Magnetic moments of GdCr6Ga6 (Immm)

The starting structure is that of ErFe6Al6 (Immm), with Er replaced by Gd, Fe replaced by Cr, and Al replaced by Ga.

Method
VASP relaxed the atoms and the lattice in PBE+U, with PBE PAW potentials (Cr_pv, Ga_d, Gd), a 520 eV cutoff, Gaussian smearing of 0.1 eV, U = 6 eV on Gd f and 6×6×6 k-points along the computed cell's own vectors. The spins are collinear and spin–orbit coupling is left out, so no moment has an orbital part. An atom's moment is the part within a sphere round it, so the atoms' moments needn't add up to the cell's. In a test, a search of spin orders like the one below ended with antiparallel spins for three in four known antiferromagnets, and with parallel ones for seven in eight ferromagnets.

Computing times, on virtual CPUs of a shared server
Method | k-points | Work | Runs | Total CPU time
PBE+U (VASP) | 6×6×6 | 1 cell of 13 atoms, relaxed | 6 | 36 h
A total includes any relaxation, mostly from another method's geometry, and further runs for band edges, spin states, other properties or references, whose cells and meshes can differ.

The PBE+U formation energy is against the pure elements, each relaxed by the same method, and has no fitted corrections. In a test on known compounds, such values lay typically 0.05 eV per atom from measured enthalpies, and over 0.18 in one case of ten. It doesn't show whether the crystal is stable against other compounds.

Results
Property | Method and value
Net spin moment of the 13-atom cell | PBE+U gives 6.77 μB
Formation energy | PBE+U gives −0.097 eV/atom
Volume | PBE+U gives 14.87 Å³ per atom

In PBE+U the state given has parallel spins, and no gap or one of under 0.1 eV. Its spins started with sizes of 3 μB on Cr and 7 μB on Gd. The crystal was first relaxed from a start with the spin of Gd opposed to those of the 3d metals, and two other patterns of signs were then tried at that geometry. The first state is the one given. The nearest other had antiparallel spins that cancel, and lay 2 meV per atom of Gd above it. So small a difference leaves the true order open. The relaxation kept the symmetry of the atoms and their starting spins. Any distortions of under 0.02 Å were then averaged out.

Structure
The crystal is orthorhombic (Immm). Its 13-atom cell in JSON:
{"lattice_angstrom": [[-2.5372, 4.3809, 4.3477], [2.5372, -4.3809, 4.3477], [2.5372, 4.3809, -4.3477]], "species": ["Cr", "Cr", "Cr", "Cr", "Cr", "Cr", "Ga", "Ga", "Ga", "Ga", "Ga", "Ga", "Gd"], "fractional": [[0.5, 0.0, 0.0], [0.5, 0.5, 0.5], [0.0, 0.0, 0.5], [0.0, 0.5, 0.0], [0.2455, 0.5, 0.7455], [0.7545, 0.5, 0.2545], [0.3447, 0.3447, 0.0], [0.6553, 0.6553, 0.0], [0.6786, 0.0, 0.6786], [0.3214, 0.0, 0.3214], [0.8153, 0.3153, 0.5], [0.1847, 0.6847, 0.5], [0.0, 0.0, 0.0]]}

Spin moments in μB, in the same order of atoms:
PBE+U: −0.09 −0.09 −0.09 −0.09 −0.05 −0.05 0.00 0.00 0.00 0.00 0.00 0.00 6.91